Crystal record: Ge3Si4C3 (R3m)

This crystal was modelled from Sn3Si4C3 (R3m; itself made from Si by substitution) by replacing Sn by Ge.

Structure relaxed by r2SCAN in the program VASP. Relaxed separately: the machine-learned potential PET-OMat-S.

Computing times, on virtual CPUs of a shared AMD EPYC server
Method | k-points | One run
r2SCAN (VASP) | 9×9×9 | 3.8 min on 4 CPUs
SCAN+rVV10 (VASP) | 9×9×9 | 7.7 min on 2 CPUs
revTPSS (VASP) | 9×9×9 | 12 min on 1 CPU
PET-OMat-S | n/a | under 1 s on 1 CPU
One run is the wall time to compute the 10-atom cell from scratch, at fixed geometry with those k-points, plus any analysis of its bands, orbitals and charges, which differs between methods.

In a related crystal, the density of states at E_F still moved on a denser k-mesh. The formation energy's elemental references include diamond-cubic C. The density of states is a broadened average over interpolated bands, and can be 20% or more from the value at the Fermi level itself.

data_Ge3Si4C3
_symmetry_space_group_name_H-M 'R3m'
_symmetry_Int_Tables_number 160
_cell_length_a 3.432
_cell_length_b 3.432
_cell_length_c 44.056
_cell_angle_alpha 90
_cell_angle_beta 90
_cell_angle_gamma 120
loop_
_atom_site_label
_atom_site_fract_x
_atom_site_fract_y
_atom_site_fract_z
C1 0 0 0.4567
C2 0 0 0.4929
C3 0 0 0.2973
Si1 0 0 0.0561
Si2 0 0 0.6999
Si3 0 0 0.1091
Si4 0 0 0.2547
Ge1 0 0 0.8415
Ge2 0 0 0.8964
Ge3 0 0 0.6456

Method | Formation energy (eV/atom) | Volume per atom (Å³) | Bulk modulus (GPa) | Density of states at E_F (states/eV per atom)
r2SCAN | 0.452 | 14.98 | n/a | 0.12
PET-OMat-S | 0.431 | 15.17 | 107 | n/a

It has no band gap in r2SCAN.

At 0 K, PET-OMat-S finds it unstable, with imaginary vibration in a supercell of 40 atoms (down to 63i cm⁻¹). In r2SCAN it is unstable against its elements.